RuCuZn4 (P6/mmm)

This crystal was built from CoCuZn4 (P6/mmm; itself made from Li2Pd by substitution) by replacing Co by Ni, then replacing Ni by Ru.

The geometry is from PBE (GPAW, 600 eV cutoff) under symmetry constraints. Values from the machine-learned potential SevenNet-0 follow a separate relaxation.

Computing times, on virtual CPUs of a shared server
Method | k-points | One run
PBE (GPAW) | 10×10×7 | 90 s on 4 CPUs
SevenNet-0 | n/a | under 1 s on 1 CPU
One run is the wall time to compute the 6-atom cell from scratch, at fixed geometry with those k-points, plus any analysis of its bands, orbitals and charges, which differs between methods.

A machine-learned potential finds that this structure, once disturbed, distorts and gains at least 42 meV per atom. The density of states is a broadened average over interpolated bands, and can be 20% or more from the value at the Fermi level itself.

data_RuCuZn4
_symmetry_space_group_name_H-M 'P6/mmm'
_symmetry_Int_Tables_number 191
_cell_length_a 4.202
_cell_length_b 4.202
_cell_length_c 5.406
_cell_angle_alpha 90
_cell_angle_beta 90
_cell_angle_gamma 120
loop_
_atom_site_label
_atom_site_fract_x
_atom_site_fract_y
_atom_site_fract_z
Ru1 0 0 0
Cu1 0 0 0.5
Zn1 0.3333 0.6667 0.2429

At 0 K, SevenNet-0 finds it unstable, with imaginary vibration at the zone centre (down to 48i cm⁻¹).

Method | Formation energy (eV/atom) | Volume per atom (Å³) | Bulk modulus (GPa) | Density of states at E_F (states/eV per atom)
PBE | −0.028 | 13.77 | n/a | 0.43
SevenNet-0 | −0.088 | 13.76 | 115 | n/a

It has no band gap in PBE.